Relaxed structures: TaWC

In TaWC, every C atom was replaced by N, Si or Ge. Each began in the structure of TaWC, and the atoms and the lattice relaxed within its symmetry.

TaWC (P3m1), relaxed in vdW-DF-cx (SIESTA):
{"group": "P3m1", "cell": {"a": 3.082, "c": 4.754}, "sites": [["C", "1a", 0, 0, 0.9951], ["Ta", "1b", "1/3", "2/3", 0.2566], ["W", "1c", "2/3", "1/3", 0.7483]]}

TaWN (P3m1), relaxed in PBEsol (our DFT code):
{"group": "P3m1", "cell": {"a": 3.04, "c": 4.736}, "sites": [["N", "1a", 0, 0, 0.9948], ["Ta", "1b", "1/3", "2/3", 0.2597], ["W", "1c", "2/3", "1/3", 0.7455]]}

TaWN (P3m1), relaxed in vdW-DF-cx (SIESTA):
{"group": "P3m1", "cell": {"a": 3.039, "c": 4.789}, "sites": [["N", "1a", 0, 0, 0.9957], ["Ta", "1b", "1/3", "2/3", 0.2622], ["W", "1c", "2/3", "1/3", 0.742]]}

TaWSi (P3m1), relaxed in PBEsol (our DFT code):
{"group": "P3m1", "cell": {"a": 3.161, "c": 5.63}, "sites": [["Si", "1a", 0, 0, 0.991], ["Ta", "1b", "1/3", "2/3", 0.3266], ["W", "1c", "2/3", "1/3", 0.6825]]}

TaWSi (P3m1), relaxed in r2SCAN (our DFT code):
{"group": "P3m1", "cell": {"a": 3.229, "c": 5.501}, "sites": [["Si", "1a", 0, 0, 0.9906], ["Ta", "1b", "1/3", "2/3", 0.3225], ["W", "1c", "2/3", "1/3", 0.6869]]}

TaWSi (P3m1), relaxed in vdW-DF-cx (SIESTA):
{"group": "P3m1", "cell": {"a": 3.19, "c": 5.611}, "sites": [["Si", "1a", 0, 0, 0.9916], ["Ta", "1b", "1/3", "2/3", 0.3267], ["W", "1c", "2/3", "1/3", 0.6817]]}

TaWGe (P3m1), relaxed in PBEsol (our DFT code):
{"group": "P3m1", "cell": {"a": 3.157, "c": 5.888}, "sites": [["Ge", "1a", 0, 0, 0.9923], ["Ta", "1b", "1/3", "2/3", 0.3396], ["W", "1c", "2/3", "1/3", 0.6681]]}

TaWGe (P3m1), relaxed in r2SCAN (our DFT code):
{"group": "P3m1", "cell": {"a": 3.213, "c": 5.801}, "sites": [["Ge", "1a", 0, 0, 0.9919], ["Ta", "1b", "1/3", "2/3", 0.3383], ["W", "1c", "2/3", "1/3", 0.6698]]}

TaWGe (P3m1), relaxed in vdW-DF-cx (SIESTA):
{"group": "P3m1", "cell": {"a": 3.174, "c": 5.926}, "sites": [["Ge", "1a", 0, 0, 0.9932], ["Ta", "1b", "1/3", "2/3", 0.3408], ["W", "1c", "2/3", "1/3", 0.666]]}

TaWN (P3m1), held on the lattice of TaWC, relaxed in PBEsol (our DFT code):
{"group": "P3m1", "cell": {"a": 3.073, "c": 4.741}, "sites": [["N", "1a", 0, 0, 0.995], ["Ta", "1b", "1/3", "2/3", 0.2578], ["W", "1c", "2/3", "1/3", 0.7472]]}

TaWN (P3m1), held on the lattice of TaWC, relaxed in r2SCAN (our DFT code):
{"group": "P3m1", "cell": {"a": 3.087, "c": 4.758}, "sites": [["N", "1a", 0, 0, 0.9955], ["Ta", "1b", "1/3", "2/3", 0.2598], ["W", "1c", "2/3", "1/3", 0.7448]]}

TaWN (P3m1), held on the lattice of TaWC, relaxed in vdW-DF-cx (SIESTA):
{"group": "P3m1", "cell": {"a": 3.082, "c": 4.755}, "sites": [["N", "1a", 0, 0, 0.996], ["Ta", "1b", "1/3", "2/3", 0.2602], ["W", "1c", "2/3", "1/3", 0.7438]]}
